Relaxed structures from a DFT study of Co on In's site in InP (F-43m)

They can include metastable forms and reference structures, such as a clean host or a free molecule. Learned potentials proposed many of the starting structures, and made any amorphous part.

A periodic cell (CoIn26P27, atomic moments summing to 1.9 μB), relaxed in r2SCAN+rVV10:
54
Lattice="-8.8286 0 8.8286 0 8.8286 8.8286 -8.8286 8.8286 0" pbc="T T T"
In -2.889 0.007 2.89
In -5.883 2.94 2.945
P -4.416 4.409 4.414
P -7.351 7.356 4.395
P -10.289 10.298 4.402
In -5.94 0.006 5.937
In -8.857 2.917 5.939
In -2.949 2.941 5.88
In -5.883 5.907 5.881
In -8.821 8.827 5.876
P -7.352 4.412 7.354
P -10.3 7.359 7.358
P -4.395 7.357 7.352
P -13.258 10.297 7.368
P -7.352 10.295 7.354
P -10.303 13.23 7.352
In -11.716 2.916 8.803
In -8.829 5.89 8.828
In -11.783 8.827 8.836
In -5.877 8.827 8.822
In -8.829 11.772 8.828
In -11.731 14.752 8.836
Co -8.823 17.628 8.834
In -5.937 2.92 8.853
P -16.331 10.16 10.157
P -10.155 16.287 10.159
P -10.302 4.413 10.305
P -13.263 7.356 10.306
P -7.355 7.357 10.303
P -10.304 10.295 10.304
P -4.398 10.297 10.289
P -13.242 13.242 10.293
P -7.353 13.232 10.305
In -8.803 2.921 11.721
In -14.762 8.883 11.725
In -8.843 14.748 11.735
In -11.778 5.906 11.773
In -8.835 8.829 11.78
In -11.78 11.78 11.78
In -14.708 14.721 11.776
P -13.24 10.288 13.246
P -16.191 13.241 13.243
P -10.293 13.24 13.247
P -13.241 16.205 13.245
P -10.305 7.355 13.259
P -7.367 10.298 13.258
In -14.705 11.781 14.708
In -11.776 14.72 14.711
In -11.718 8.881 14.765
In -17.647 14.75 14.75
P -13.238 13.241 16.196
P -10.147 10.154 16.336
P -16.33 16.287 16.328
In -14.755 14.749 17.645

A periodic cell (CoIn26P27, atomic moments summing to 3.1 μB), relaxed in r2SCAN+rVV10:
54
Lattice="-8.8286 0 8.8286 0 8.8286 8.8286 -8.8286 8.8286 0" pbc="T T T"
In -5.89 2.954 2.938
P -4.414 4.416 4.413
P -7.36 7.353 4.402
P -10.301 10.301 4.401
In -2.941 2.953 5.888
In -5.888 5.907 5.886
In -8.832 8.843 5.873
P -7.356 4.406 7.353
P -10.299 7.347 7.355
P -4.401 7.357 7.36
P -13.257 10.299 7.356
P -7.356 10.294 7.355
P -10.298 13.247 7.357
In -8.827 5.887 8.831
In -11.781 8.842 8.823
In -5.876 8.844 8.832
In -8.829 11.788 8.829
Co -8.823 17.636 8.834
In -14.767 11.736 8.857
In -11.731 14.763 8.859
P -16.315 10.166 10.168
P -10.194 16.3 10.189
P -10.301 4.405 10.304
P -7.351 7.349 10.306
P -13.255 7.357 10.299
P -10.302 10.293 10.303
P -4.399 10.298 10.303
P -13.243 13.229 10.285
P -7.358 13.25 10.3
In -14.763 8.88 11.725
In -17.625 11.734 11.72
In -8.865 14.767 11.727
In -11.732 17.63 11.734
In -11.771 5.907 11.768
In -8.825 8.843 11.783
In -11.779 11.786 11.782
In -14.708 14.705 11.779
P -13.239 10.276 13.245
P -16.201 13.229 13.244
P -10.282 13.23 13.248
P -13.243 16.186 13.242
P -10.298 7.355 13.255
P -7.353 10.3 13.258
In -14.704 11.784 14.705
In -11.778 14.71 14.707
In -11.72 8.879 14.765
In -8.862 11.732 14.768
In -17.625 14.766 14.757
In -14.753 17.629 14.753
P -13.238 13.228 16.202
P -10.163 10.158 16.326
P -16.294 16.3 16.296
In -11.717 11.733 17.626
In -14.755 14.766 17.622

A periodic cell (CoIn26P27, charge -2, atomic moments summing to 1.8 μB), relaxed in r2SCAN+rVV10:
54
Lattice="-8.8286 0 8.8286 0 8.8286 8.8286 -8.8286 8.8286 0" pbc="T T T"
P -4.414 4.409 4.416
P -7.356 7.348 4.393
P -10.301 10.294 4.4
In -5.894 5.895 5.891
In -8.823 8.827 5.87
In -11.762 11.772 5.893
P -7.351 4.382 7.352
P -10.297 7.343 7.357
P -4.393 7.348 7.357
P -13.254 10.297 7.356
P -7.355 10.301 7.36
P -10.301 13.264 7.356
Co -8.838 0.08 8.822
In -8.828 5.856 8.828
In -11.787 8.824 8.831
In -5.87 8.826 8.826
In -8.827 11.801 8.831
In -14.767 11.708 8.883
In -11.7 14.789 8.892
P -10.126 16.356 10.13
P -16.313 10.143 10.173
P -10.303 4.383 10.307
P -13.261 7.348 10.305
P -7.357 7.343 10.302
P -10.3 10.299 10.3
P -4.4 10.296 10.303
P -13.239 13.239 10.284
P -7.35 13.266 10.304
In -14.761 8.889 11.725
In -17.601 11.708 11.719
In -8.895 14.788 11.701
In -11.701 17.602 11.699
In -11.764 5.894 11.766
In -8.832 8.828 11.788
In -11.782 11.786 11.786
In -5.896 11.771 11.764
In -14.699 14.699 11.784
P -13.241 10.283 13.243
P -16.201 13.242 13.245
P -10.284 13.244 13.245
P -13.241 16.199 13.244
P -10.298 7.347 13.265
P -7.352 10.292 13.262
In -14.7 11.786 14.7
In -11.788 14.698 14.704
In -11.728 8.883 14.756
In -8.883 11.713 14.761
In -17.591 14.791 14.788
In -14.782 17.6 14.789
P -13.245 13.238 16.206
P -10.18 10.154 16.304
P -16.354 16.357 16.364
In -11.723 11.712 17.604
In -14.78 14.79 17.593

A periodic cell (CoIn26P27, charge -4), relaxed in r2SCAN+rVV10:
54
Lattice="-8.8286 0 8.8286 0 8.8286 8.8286 -8.8286 8.8286 0" pbc="T T T"
In -5.915 3.001 2.916
P -4.421 4.46 4.406
P -7.373 7.382 4.37
P -10.328 10.319 4.395
In -2.936 2.995 5.892
In -5.913 5.939 5.891
In -8.841 8.845 5.851
P -7.348 4.386 7.346
P -13.253 10.318 7.335
P -7.363 10.318 7.348
P -10.299 7.351 7.353
P -4.389 7.374 7.361
P -10.3 13.314 7.358
In -8.831 5.844 8.824
In -11.794 8.844 8.819
In -5.872 8.844 8.825
In -8.837 11.824 8.82
Co -8.838 17.557 8.822
In -14.824 11.652 8.923
In -11.701 14.817 8.934
P -16.485 10.015 9.998
P -10.131 16.448 10.108
P -10.318 4.388 10.299
P -13.285 7.381 10.279
P -7.362 7.352 10.297
P -10.302 10.318 10.299
P -4.419 10.325 10.308
P -13.261 13.225 10.268
P -7.377 13.319 10.28
In -14.834 8.972 11.647
In -17.573 11.654 11.65
In -11.765 5.94 11.743
In -8.952 14.828 11.68
In -11.736 17.603 11.71
In -8.827 8.844 11.793
In -11.801 11.799 11.806
In -14.717 14.672 11.77
P -13.246 10.262 13.24
P -7.344 10.323 13.249
P -16.227 13.226 13.215
P -13.248 16.155 13.238
P -10.298 7.375 13.269
P -10.266 13.23 13.259
In -14.689 11.801 14.674
In -11.778 14.673 14.707
In -11.663 8.963 14.825
In -8.931 11.657 14.824
In -17.552 14.82 14.786
In -14.769 17.601 14.758
P -13.236 13.231 16.214
P -16.381 16.452 16.358
P -10.014 10.014 16.475
In -11.673 11.657 17.546
In -14.808 14.829 17.533

A periodic cell (CoIn26P27, charge -3, atomic moments summing to 1 μB), relaxed in r2SCAN+rVV10:
54
Lattice="-8.8286 0 8.8286 0 8.8286 8.8286 -8.8286 8.8286 0" pbc="T T T"
P -4.423 4.427 4.406
P -7.37 7.354 4.372
P -10.303 10.317 4.384
In -8.832 8.836 5.848
In -2.944 2.957 5.885
In -5.907 5.914 5.885
P -10.31 7.363 7.347
P -7.359 10.304 7.345
P -7.363 4.396 7.35
P -4.39 7.353 7.352
P -13.274 10.316 7.353
P -10.305 13.272 7.35
Co -8.829 0.031 8.825
In -8.836 5.877 8.822
In -11.81 8.836 8.825
In -5.862 8.838 8.816
In -8.837 11.799 8.821
In -14.809 11.71 8.908
In -11.695 14.795 8.905
P -16.394 10.094 10.092
P -10.102 16.395 10.083
P -10.306 4.396 10.296
P -13.286 7.356 10.289
P -7.358 7.364 10.298
P -10.312 10.303 10.3
P -4.397 10.317 10.291
P -13.254 13.246 10.281
P -7.367 13.275 10.291
In -14.803 8.923 11.686
In -17.575 11.71 11.679
In -8.929 14.797 11.677
In -11.692 17.615 11.679
In -11.772 5.915 11.75
In -8.84 8.836 11.795
In -11.803 11.791 11.793
In -5.904 11.785 11.753
In -14.703 14.707 11.781
P -13.246 10.27 13.238
P -16.201 13.245 13.232
P -10.29 13.242 13.243
P -13.247 16.222 13.238
P -10.304 7.351 13.268
P -7.367 10.317 13.261
In -14.693 11.79 14.682
In -11.794 14.702 14.692
In -11.695 8.921 14.788
In -8.928 11.705 14.799
In -17.577 14.794 14.79
In -14.808 17.613 14.791
P -13.242 13.242 16.196
P -10.098 10.082 16.39
P -16.401 16.392 16.383
In -11.687 11.706 17.56
In -14.808 14.796 17.559

A periodic cell (CoIn26P27, charge -1, atomic moments summing to 2.6 μB), relaxed in r2SCAN+rVV10:
54
Lattice="-8.8286 0 8.8286 0 8.8286 8.8286 -8.8286 8.8286 0" pbc="T T T"
In -5.889 2.952 2.941
P -4.415 4.423 4.414
P -7.355 7.359 4.395
P -10.301 10.304 4.403
In -2.942 2.952 5.884
In -5.888 5.907 5.884
In -8.829 8.833 5.871
P -7.351 4.409 7.352
P -10.299 7.356 7.358
P -4.398 7.359 7.355
P -13.251 10.304 7.355
P -7.359 10.297 7.36
P -10.302 13.256 7.355
In -8.829 5.878 8.828
In -11.784 8.832 8.829
In -5.873 8.833 8.829
In -8.829 11.79 8.828
Co -8.823 17.617 8.834
In -14.767 11.729 8.854
In -11.735 14.76 8.86
P -16.323 10.175 10.161
P -10.191 16.297 10.191
P -10.305 4.409 10.307
P -13.26 7.359 10.302
P -7.356 7.355 10.301
P -10.297 10.297 10.299
P -4.403 10.304 10.304
P -13.246 13.233 10.286
P -7.354 13.257 10.302
In -14.765 8.881 11.719
In -17.63 11.729 11.717
In -8.865 14.758 11.733
In -11.732 17.637 11.73
In -11.771 5.907 11.771
In -8.827 8.833 11.785
In -11.779 11.779 11.78
In -14.71 14.705 11.776
P -13.241 10.284 13.245
P -16.199 13.232 13.24
P -10.284 13.231 13.25
P -13.241 16.19 13.244
P -10.3 7.36 13.262
P -7.354 10.304 13.257
In -14.706 11.779 14.708
In -11.775 14.704 14.711
In -11.718 8.88 14.769
In -8.858 11.726 14.771
In -17.624 14.759 14.752
In -14.754 17.637 14.755
P -13.235 13.231 16.202
P -10.156 10.168 16.331
P -16.294 16.298 16.295
In -11.716 11.725 17.63
In -14.752 14.759 17.621

A periodic cell (CoIn26P27, charge +1, atomic moments summing to 1.1 μB), relaxed in r2SCAN+rVV10:
54
Lattice="-8.8286 0 8.8286 0 8.8286 8.8286 -8.8286 8.8286 0" pbc="T T T"
In -2.927 0.038 2.926
In -5.894 2.972 2.935
In -2.937 5.877 2.939
In -8.825 5.95 2.92
In -8.832 11.722 2.912
P -4.412 4.408 4.416
P -7.344 7.357 4.428
P -10.296 10.291 4.433
In -5.904 0.039 5.901
In -2.935 2.972 5.893
In -11.77 5.883 5.888
In -5.889 5.876 5.891
In -8.821 8.824 5.902
P -4.424 7.363 7.348
P -7.368 4.379 7.364
P -10.296 7.343 7.36
P -13.224 10.29 7.363
P -7.358 10.305 7.36
P -10.288 13.264 7.367
In -8.829 5.877 8.828
In -14.741 5.952 8.834
In -2.912 5.955 8.817
In -11.755 8.823 8.836
In -5.902 8.827 8.825
In -14.747 11.722 8.822
In -2.913 11.721 8.82
In -8.825 11.784 8.832
Co -8.825 17.642 8.831
P -16.331 10.073 10.155
P -10.145 16.368 10.158
P -10.292 4.378 10.29
P -7.361 7.343 10.297
P -13.23 7.357 10.313
P -10.297 10.305 10.298
P -4.428 10.294 10.297
P -13.24 13.24 10.288
P -7.363 13.268 10.295
In -5.889 5.884 11.768
In -14.729 8.843 11.759
In -8.833 8.827 11.755
In -11.769 11.783 11.769
P -10.309 7.362 13.234
P -13.244 10.308 13.242
P -7.361 10.294 13.229
P -16.197 13.24 13.246
P -10.29 13.242 13.24
P -13.242 16.182 13.244
In -8.836 5.954 14.741
In -11.754 8.853 14.731
In -8.84 11.722 14.743
In -14.716 11.783 14.717
P -13.245 13.242 16.196
P -10.148 10.08 16.336
P -16.329 16.367 16.339

A periodic cell (CoIn26P27, charge +1, atomic moments summing to 2.5 μB), relaxed in r2SCAN+rVV10:
54
Lattice="-8.8286 0 8.8286 0 8.8286 8.8286 -8.8286 8.8286 0" pbc="T T T"
In -5.881 2.939 2.947
In -11.718 8.827 2.891
P -4.415 4.408 4.413
P -7.354 7.349 4.394
P -10.29 10.293 4.399
In -8.856 2.924 5.937
In -2.952 2.938 5.878
In -5.883 5.911 5.882
In -8.824 8.837 5.872
P -10.307 13.219 7.349
P -7.354 4.414 7.355
P -10.302 7.353 7.354
P -4.392 7.351 7.355
P -13.259 10.29 7.367
P -7.352 10.288 7.355
In -11.717 2.922 8.803
In -8.829 5.899 8.829
In -11.784 8.835 8.834
In -5.872 8.836 8.824
In -8.829 11.778 8.828
In -11.728 14.751 8.837
Co -8.823 17.643 8.834
In -5.934 2.924 8.852
P -16.324 10.165 10.163
P -10.157 16.285 10.158
P -10.302 4.414 10.305
P -13.266 7.35 10.303
P -7.351 7.353 10.304
P -10.303 10.288 10.305
P -4.395 10.292 10.291
P -13.242 13.238 10.291
P -7.351 13.22 10.308
In -8.803 2.925 11.724
In -14.762 8.888 11.725
In -8.841 14.751 11.729
In -11.777 5.912 11.773
In -8.833 8.835 11.783
In -11.778 11.789 11.779
In -14.707 14.724 11.78
P -13.24 10.284 13.246
P -16.193 13.236 13.244
P -10.289 13.236 13.245
P -13.24 16.202 13.245
P -10.302 7.349 13.263
P -7.368 10.293 13.261
In -14.705 11.789 14.708
In -11.777 14.723 14.708
In -5.939 8.827 14.766
In -11.719 8.886 14.764
In -17.647 14.749 14.756
P -13.24 13.236 16.199
P -10.153 10.158 16.329
P -16.33 16.285 16.326
In -14.759 14.751 17.644

A periodic cell (CoIn63P64, atomic moments summing to 1.9 μB), relaxed in r2SCAN+rVV10:
128
Lattice="-11.7714 0 11.7714 0 11.7714 11.7714 -11.7714 11.7714 0" pbc="T T T"
In -5.9 8.841 2.941
P -4.411 4.409 4.41
P -7.357 7.35 4.414
P -10.299 10.303 4.401
P -13.229 13.239 4.396
In -5.887 0 5.885
In -2.936 2.937 5.872
In -11.774 5.89 5.888
In -5.887 5.883 5.884
In -14.706 8.836 5.878
In -8.83 8.84 5.873
In -2.944 8.841 5.897
In -11.766 11.771 5.875
P -7.361 4.409 7.36
P -10.294 7.361 7.353
P -4.415 7.35 7.355
P -13.239 10.304 7.357
P -7.355 10.299 7.354
P -16.186 13.243 7.357
P -10.298 13.242 7.351
P -13.244 16.18 7.352
In -5.901 2.937 8.836
In -14.717 5.891 8.826
In -8.834 5.887 8.831
In -2.943 5.886 8.829
In -17.666 8.837 8.838
In -11.769 8.832 8.826
In -5.873 8.841 8.828
In -14.714 11.773 8.83
In -8.825 11.776 8.823
In -11.77 14.713 8.824
In -8.833 17.665 8.833
P -10.306 4.409 10.304
P -13.244 7.362 10.299
P -7.353 7.361 10.293
P -16.187 10.304 10.304
P -10.297 10.303 10.297
P -4.399 10.303 10.298
P -19.148 13.238 10.314
P -13.242 13.244 10.3
P -7.351 13.242 10.297
P -16.191 16.18 10.298
P -10.301 16.18 10.3
P -13.243 19.123 10.299
In -17.656 5.89 11.769
In -11.772 5.892 11.771
In -5.888 5.891 11.772
In -14.717 8.832 11.774
In -8.827 8.832 11.767
In -17.669 11.77 11.778
In -11.772 11.773 11.771
In -5.875 11.77 11.764
In -20.66 14.677 11.798
In -14.719 14.713 11.773
In -8.825 14.714 11.768
In -11.773 17.659 11.77
In -14.661 20.649 11.778
In -8.885 20.649 11.763
Co -11.768 23.534 11.774
P -22.214 13.105 13.103
P -13.091 22.184 13.093
P -13.238 4.409 13.238
P -16.19 7.361 13.249
P -10.298 7.362 13.244
P -19.145 10.304 13.244
P -13.246 10.303 13.245
P -7.357 10.305 13.238
P -16.192 13.242 13.245
P -10.301 13.244 13.242
P -4.396 13.238 13.229
P -19.148 16.172 13.236
P -13.243 16.18 13.242
P -7.353 16.18 13.243
P -16.164 19.147 13.23
P -10.301 19.122 13.243
In -14.647 23.54 14.647
In -14.711 5.887 14.709
In -8.827 5.892 14.716
In -11.775 8.832 14.716
In -5.878 8.838 14.704
In -20.659 11.808 14.658
In -14.72 11.776 14.718
In -8.831 11.774 14.712
In -23.515 14.678 14.657
In -17.666 14.717 14.717
In -11.775 14.714 14.717
In -5.873 14.709 14.705
In -14.709 17.666 14.71
In -8.831 17.657 14.713
In -11.78 20.648 14.662
P -13.25 7.36 16.189
P -16.189 10.299 16.187
P -10.305 10.304 16.185
P -19.149 13.231 16.166
P -13.246 13.242 16.191
P -7.358 13.243 16.185
P -22.077 16.172 16.168
P -16.184 16.19 16.184
P -10.3 16.18 16.19
P -19.124 19.141 16.189
P -13.23 19.148 16.165
P -16.157 22.083 16.158
In -20.597 14.717 17.649
In -11.771 5.891 17.655
In -8.838 8.837 17.663
In -17.657 11.783 17.657
In -11.779 11.77 17.667
In -14.717 14.718 17.665
In -8.838 14.709 17.669
In -17.657 17.662 17.657
P -13.245 10.303 19.142
P -16.165 13.231 19.148
P -10.315 13.238 19.145
P -19.129 16.189 19.131
P -13.236 16.171 19.148
P -22.083 19.146 19.149
P -16.19 19.141 19.126
P -19.157 22.083 19.156
In -17.648 14.717 20.598
In -23.536 20.648 20.649
In -14.656 11.809 20.657
In -8.898 11.768 20.665
In -11.801 14.675 20.659
P -16.166 16.171 22.079
P -19.151 19.148 22.085
P -13.098 13.101 22.214
P -22.225 22.184 22.22
In -14.654 14.675 23.515

A periodic cell (CoIn63P64, charge +1, atomic moments summing to 1.2 μB), relaxed in r2SCAN+rVV10:
128
Lattice="-11.7714 0 11.7714 0 11.7714 11.7714 -11.7714 11.7714 0" pbc="T T T"
In -2.905 0.016 2.906
In -5.888 2.95 2.94
In -8.832 5.905 2.94
In -2.937 5.871 2.937
In -5.879 8.825 2.947
In -11.771 8.907 2.9
In -11.765 14.647 2.895
P -4.411 4.407 4.414
P -7.353 7.355 4.418
P -10.288 10.306 4.423
P -13.235 13.234 4.422
In -5.886 0.016 5.886
In -8.831 2.95 5.883
In -2.94 2.95 5.891
In -11.77 5.892 5.885
In -5.884 5.885 5.887
In -0.002 5.891 5.887
In -14.712 8.835 5.884
In -8.825 8.825 5.893
In -11.762 11.769 5.899
In -5.886 11.769 5.886
P -7.357 4.407 7.36
P -10.3 7.35 7.366
P -4.414 7.357 7.357
P -13.241 10.295 7.361
P -7.36 10.301 7.363
P -16.179 13.24 7.365
P -10.296 13.251 7.362
P -13.241 16.191 7.365
In -5.882 2.95 8.832
In -8.834 5.871 8.834
In -2.937 5.906 8.834
In -17.66 8.835 8.832
In -11.772 8.827 8.835
In -5.888 8.828 8.828
In -14.707 11.771 8.836
In -8.832 11.776 8.834
In -11.768 14.722 8.835
In -8.867 0.016 8.864
P -10.312 4.382 10.308
P -13.242 7.347 10.301
P -7.364 7.352 10.302
P -16.182 10.296 10.302
P -10.302 10.3 10.302
P -4.417 10.312 10.292
P -19.122 13.233 10.308
P -13.24 13.248 10.302
P -7.361 13.252 10.298
P -16.178 16.191 10.302
P -10.299 16.2 10.3
P -13.234 19.155 10.308
Co -11.771 0.005 11.772
In -17.659 5.892 11.773
In -11.772 5.877 11.771
In -5.884 5.891 11.768
In -14.707 8.827 11.771
In -8.836 8.828 11.772
In -20.646 8.908 11.774
In -2.892 8.912 11.767
In -17.645 11.769 11.781
In -11.771 11.776 11.772
In -5.898 11.772 11.765
In -20.651 14.646 11.777
In -2.897 14.649 11.755
In -14.708 14.722 11.775
In -8.833 14.723 11.77
In -11.768 17.675 11.775
P -22.215 13.034 13.101
P -13.081 22.258 13.095
P -13.234 4.382 13.232
P -10.301 7.346 13.242
P -16.177 7.35 13.243
P -13.241 10.3 13.241
P -7.361 10.296 13.242
P -10.301 13.249 13.242
P -4.417 13.236 13.235
P -16.181 13.251 13.246
P -19.152 16.157 13.231
P -13.242 16.2 13.243
P -7.362 16.191 13.243
P -16.158 19.166 13.228
P -10.303 19.155 13.241
P -19.121 10.306 13.254
In -11.771 8.828 14.707
In -5.884 8.835 14.711
In -20.626 11.789 14.69
In -14.709 11.776 14.711
In -8.835 11.772 14.708
In -17.657 14.72 14.714
In -11.773 14.723 14.709
In -20.604 17.647 14.71
In -14.71 17.679 14.71
P -13.241 7.352 16.178
P -16.18 10.301 16.183
P -10.301 10.296 16.182
P -19.136 13.244 16.178
P -7.362 13.241 16.18
P -13.245 13.252 16.181
P -22.083 16.157 16.163
P -16.184 16.199 16.182
P -10.299 16.191 16.181
P -19.132 19.128 16.181
P -13.23 19.163 16.162
P -16.167 22.081 16.167
In -11.778 11.772 17.645
In -14.715 8.828 17.654
In -8.831 8.835 17.658
In -20.599 14.72 17.657
In -14.716 14.722 17.657
In -17.658 17.666 17.656
P -13.251 10.312 19.125
P -16.18 13.245 19.135
P -10.308 13.237 19.125
P -19.132 16.199 19.131
P -13.234 16.162 19.148
P -16.184 19.129 19.131
P -19.147 22.08 19.147
P -22.085 19.165 19.155
In -11.773 8.911 20.647
In -14.687 11.799 20.626
In -17.658 14.721 20.599
In -11.79 14.65 20.644
In -14.714 17.649 20.601
In -20.604 17.679 20.605
P -16.166 16.161 22.081
P -19.154 19.163 22.085
P -13.096 13.044 22.216
P -22.221 22.258 22.231

A periodic cell (CoIn63P64, charge -1, atomic moments summing to 2.6 μB), relaxed in r2SCAN+rVV10:
128
Lattice="-11.7714 0 11.7714 0 11.7714 11.7714 -11.7714 11.7714 0" pbc="T T T"
Co -11.771 11.77 0.001
P -4.414 4.416 4.414
P -7.358 7.36 4.413
P -10.301 10.3 4.4
P -13.245 13.242 4.401
In -2.939 2.938 5.878
In -5.886 5.889 5.886
In -8.836 8.837 5.878
In -11.773 11.771 5.869
P -7.358 4.416 7.357
P -10.302 7.357 7.356
P -4.414 7.36 7.358
P -13.243 10.301 7.352
P -7.357 10.302 7.356
P -16.188 13.241 7.354
P -10.303 13.241 7.352
P -13.243 16.187 7.355
In -5.893 2.938 8.833
In -8.834 5.881 8.834
In -2.938 5.894 8.833
In -11.775 8.828 8.827
In -5.879 8.837 8.835
In -14.717 11.77 8.826
In -8.828 11.775 8.827
In -11.77 14.716 8.826
P -10.299 4.403 10.3
P -13.241 7.353 10.302
P -7.356 7.357 10.302
P -16.19 10.301 10.3
P -10.3 10.3 10.3
P -4.401 10.299 10.301
P -19.141 13.242 10.298
P -13.244 13.243 10.299
P -7.353 13.24 10.303
P -16.188 16.187 10.3
P -10.302 16.189 10.301
P -13.244 19.14 10.3
In -11.771 5.87 11.772
In -14.716 8.829 11.768
In -8.828 8.828 11.775
In -17.673 11.77 11.77
In -11.772 11.772 11.772
In -5.87 11.771 11.773
In -20.655 14.659 11.799
In -14.716 14.716 11.774
In -8.827 14.716 11.769
In -17.658 17.656 11.78
In -11.772 17.672 11.772
In -14.661 20.653 11.802
P -22.198 13.115 13.116
P -13.115 22.197 13.116
P -13.244 4.402 13.244
P -16.187 7.357 13.241
P -10.302 7.353 13.242
P -19.143 10.299 13.242
P -13.243 10.3 13.244
P -7.353 10.301 13.244
P -16.19 13.241 13.24
P -10.3 13.243 13.244
P -4.402 13.242 13.245
P -19.147 16.168 13.232
P -13.242 16.189 13.242
P -7.356 16.187 13.243
P -16.169 19.143 13.234
P -10.299 19.14 13.243
In -14.709 5.881 14.709
In -17.665 8.837 14.708
In -11.768 8.829 14.716
In -20.654 11.802 14.66
In -14.716 11.776 14.716
In -8.827 11.77 14.717
In -23.515 14.659 14.659
In -17.666 14.714 14.713
In -11.774 14.716 14.716
In -5.879 14.709 14.71
In -20.601 17.647 14.713
In -14.716 17.664 14.716
In -8.835 17.665 14.709
In -17.65 20.598 14.715
In -11.803 20.652 14.66
In -14.66 23.512 14.66
P -13.241 7.357 16.188
P -16.187 10.301 16.187
P -10.3 10.301 16.191
P -19.145 13.234 16.17
P -13.24 13.24 16.191
P -7.355 13.241 16.189
P -22.082 16.168 16.167
P -16.185 16.181 16.186
P -10.3 16.186 16.188
P -19.13 19.125 16.184
P -13.235 19.143 16.17
P -16.169 22.078 16.169
In -20.602 14.714 17.648
In -14.716 20.598 17.649
In -14.708 8.837 17.665
In -17.657 11.781 17.658
In -11.77 11.771 17.674
In -14.713 14.713 17.667
In -8.834 14.709 17.665
In -23.534 17.656 17.657
In -17.657 17.654 17.658
In -11.78 17.656 17.659
In -20.599 20.598 17.665
In -17.657 23.532 17.657
P -13.241 10.299 19.143
P -16.169 13.233 19.146
P -10.298 13.242 19.143
P -19.129 16.18 19.13
P -13.232 16.167 19.148
P -22.08 19.144 19.146
P -16.184 19.125 19.131
P -19.145 22.078 19.146
In -17.648 14.713 20.603
In -14.713 17.647 20.602
In -20.599 17.663 20.599
In -17.665 20.597 20.599
In -14.66 11.801 20.656
In -11.799 14.659 20.657
In -23.512 20.652 20.655
In -20.654 23.511 20.655
P -16.167 16.167 22.083
P -19.145 19.143 22.081
P -13.115 13.115 22.199
P -22.199 22.197 22.2
In -14.658 14.658 23.516
In -17.656 17.655 23.535
In -20.654 20.653 23.511

A periodic cell (CoIn63P64, charge +2), relaxed in r2SCAN+rVV10:
128
Lattice="-11.7714 0 11.7714 0 11.7714 11.7714 -11.7714 11.7714 0" pbc="T T T"
Co 0 -0.001 0.001
In -2.904 2.903 0.033
In -5.884 5.888 0.003
In -8.868 8.874 0.021
In -2.908 0.022 2.907
In -0.031 2.904 2.903
In -8.827 5.892 2.947
In -5.882 8.832 2.95
In -11.755 8.873 2.905
In -8.872 11.749 2.899
In -5.897 2.958 2.951
In -2.953 5.9 2.953
P -4.416 4.418 4.416
P -7.36 7.367 4.412
P -10.311 10.31 4.417
P -13.242 13.236 4.42
In -5.886 0.005 5.885
In -8.823 2.958 5.877
In -2.95 2.957 5.895
In -11.771 5.888 5.888
In -5.888 5.897 5.887
In -0.002 5.888 5.884
In -14.711 8.831 5.89
In -8.824 8.832 5.89
In -2.951 8.831 5.88
In -11.774 11.773 5.908
In -8.833 14.709 5.887
P -7.358 4.418 7.357
P -10.307 7.363 7.356
P -4.413 7.367 7.36
P -13.246 10.298 7.362
P -7.36 10.313 7.358
P -16.186 13.238 7.358
P -10.301 13.247 7.362
P -13.236 16.191 7.362
In -5.877 2.958 8.822
In -14.707 5.884 8.835
In -8.82 5.899 8.818
In -2.948 5.891 8.825
In -17.652 8.831 8.831
In -11.772 8.836 8.834
In -5.893 8.83 8.822
In -14.709 11.774 8.833
In -8.836 11.776 8.835
In -11.772 14.713 8.835
In -5.887 14.709 8.834
In -8.832 17.656 8.831
In -8.864 0.024 8.863
In -11.741 2.905 8.867
In -0.022 8.874 8.867
In -2.901 11.748 8.872
P -10.303 4.422 10.303
P -13.244 7.362 10.298
P -7.358 7.362 10.306
P -16.18 10.3 10.296
P -10.302 10.303 10.302
P -4.42 10.309 10.309
P -19.123 13.238 10.302
P -13.242 13.245 10.302
P -7.364 13.247 10.301
P -16.183 16.192 10.308
P -10.301 16.187 10.299
P -13.236 19.135 10.309
In -8.867 2.906 11.741
In -11.77 5.908 11.77
In -5.888 5.888 11.77
In -14.707 8.837 11.77
In -8.835 8.835 11.771
In -2.907 8.873 11.753
In -17.634 11.775 11.769
In -11.772 11.775 11.77
In -5.91 11.773 11.773
In -14.708 14.714 11.772
In -8.837 14.713 11.771
In -11.773 17.644 11.772
P -22.282 13.04 13.03
P -13.044 22.277 13.041
P -13.239 4.424 13.239
P -16.186 7.365 13.236
P -10.298 7.362 13.243
P -19.124 10.312 13.233
P -13.241 10.305 13.241
P -7.364 10.298 13.246
P -16.18 13.249 13.242
P -10.303 13.245 13.242
P -4.423 13.236 13.242
P -19.158 16.155 13.237
P -13.245 16.187 13.244
P -7.363 16.191 13.236
P -10.31 19.134 13.235
P -16.16 19.157 13.24
In -8.835 5.884 14.707
In -11.77 8.836 14.707
In -5.891 8.831 14.71
In -14.707 11.778 14.706
In -8.835 11.774 14.708
In -17.656 14.711 14.709
In -11.773 14.714 14.707
In -14.713 17.657 14.711
P -13.236 7.364 16.186
P -16.184 10.316 16.183
P -10.297 10.299 16.18
P -19.159 13.24 16.155
P -13.243 13.248 16.18
P -7.36 13.239 16.186
P -22.077 16.154 16.155
P -16.187 16.185 16.186
P -10.309 16.191 16.182
P -19.129 19.122 16.184
P -13.241 19.156 16.16
P -16.16 22.072 16.159
In -11.77 11.775 17.633
In -8.832 8.832 17.651
In -17.658 11.775 17.657
In -14.71 14.711 17.656
In -17.657 17.655 17.656
P -13.234 10.312 19.123
P -10.302 13.237 19.122
P -19.127 16.184 19.127
P -16.184 19.122 19.128
P -16.155 13.24 19.159
P -13.239 16.155 19.158
P -22.074 19.158 19.155
P -19.154 22.072 19.154
P -16.155 16.154 22.077
P -19.155 19.157 22.074
P -13.03 13.037 22.283
P -22.273 22.281 22.272
